Relaxed structures: MgH2

In MgH2, every Mg atom was replaced by Mn, Zn or Cd. Each began in the structure of MgH2, and the atoms and the lattice relaxed within its symmetry.

MgH2 (Pbcn), relaxed in PBEsol (VASP):
{"group": "Pbcn", "cell": {"a": 4.468, "b": 5.386, "c": 4.889}, "sites": [["H", "8d", 0.2301, 0.3942, 0.5788], ["Mg", "4c", 0, 0.3303, 0.25]]}

MgH2 (Pbcn), relaxed in LDA (GPAW):
{"group": "Pbcn", "cell": {"a": 4.412, "b": 5.327, "c": 4.834}, "sites": [["H", "8d", 0.2308, 0.3948, 0.5786], ["Mg", "4c", 0, 0.3304, 0.25]]}

MgH2 (Pbcn), relaxed in vdW-DF3-opt2 (Quantum ESPRESSO):
{"group": "Pbcn", "cell": {"a": 4.474, "b": 5.422, "c": 4.908}, "sites": [["H", "8d", 0.2292, 0.3902, 0.5804], ["Mg", "4c", 0, 0.3337, 0.25]]}

MgH2 (Pbcn), relaxed in vdW-DF-C09 (SIESTA):
{"group": "Pbcn", "cell": {"a": 4.481, "b": 5.433, "c": 4.925}, "sites": [["H", "8d", 0.2314, 0.3947, 0.5779], ["Mg", "4c", 0, 0.3296, 0.25]]}

MnH2 (Fm-3m), spin-polarized, relaxed in PBEsol (VASP):
{"group": "Fm-3m", "cell": {"a": 4.094}, "sites": [["H", "8c", 0.25, 0.25, 0.25], ["Mn", "4a", 0, 0, 0]]}

ZnH2 (Pbcn), unstable to distortion according to a learned potential, relaxed in PBEsol (VASP):
{"group": "Pbcn", "cell": {"a": 4.174, "b": 5.224, "c": 4.556}, "sites": [["H", "8d", 0.2351, 0.3749, 0.5861], ["Zn", "4c", 0, 0.349, 0.25]]}

CdH2 (Pbcn), unstable to distortion according to a learned potential, relaxed in PBEsol (VASP):
{"group": "Pbcn", "cell": {"a": 4.619, "b": 5.767, "c": 5.077}, "sites": [["Cd", "4c", 0, 0.3343, 0.25], ["H", "8d", 0.2285, 0.3757, 0.5873]]}

CdH2 (Pbcn), unstable to distortion according to a learned potential, relaxed in LDA (GPAW):
{"group": "Pbcn", "cell": {"a": 4.543, "b": 5.681, "c": 5.006}, "sites": [["Cd", "4c", 0, 0.3383, 0.25], ["H", "8d", 0.2304, 0.3756, 0.5881]]}

CdH2 (Pbcn), unstable to distortion according to a learned potential, relaxed in vdW-DF3-opt2 (Quantum ESPRESSO):
{"group": "Pbcn", "cell": {"a": 4.682, "b": 5.831, "c": 5.12}, "sites": [["Cd", "4c", 0, 0.3266, 0.25], ["H", "8d", 0.2272, 0.3756, 0.5856]]}

CdH2 (Pbcn), unstable to distortion according to a learned potential, relaxed in r2SCAN (VASP):
{"group": "Pbcn", "cell": {"a": 4.672, "b": 5.813, "c": 5.109}, "sites": [["Cd", "4c", 0, 0.3287, 0.25], ["H", "8d", 0.2276, 0.376, 0.5851]]}

CdH2 (Pbcn), unstable to distortion according to a learned potential, relaxed in vdW-DF-C09 (SIESTA):
{"group": "Pbcn", "cell": {"a": 4.598, "b": 5.766, "c": 5.102}, "sites": [["Cd", "4c", 0, 0.3296, 0.25], ["H", "8d", 0.231, 0.3803, 0.5858]]}

MnH2 (Pbcn), held on the lattice of MgH2, spin-polarized, relaxed in PBEsol (VASP):
{"group": "Pbcn", "cell": {"a": 4.468, "b": 5.386, "c": 4.889}, "sites": [["H", "8d", 0.209, 0.379, 0.5785], ["Mn", "4c", 0, 0.3707, 0.25]]}
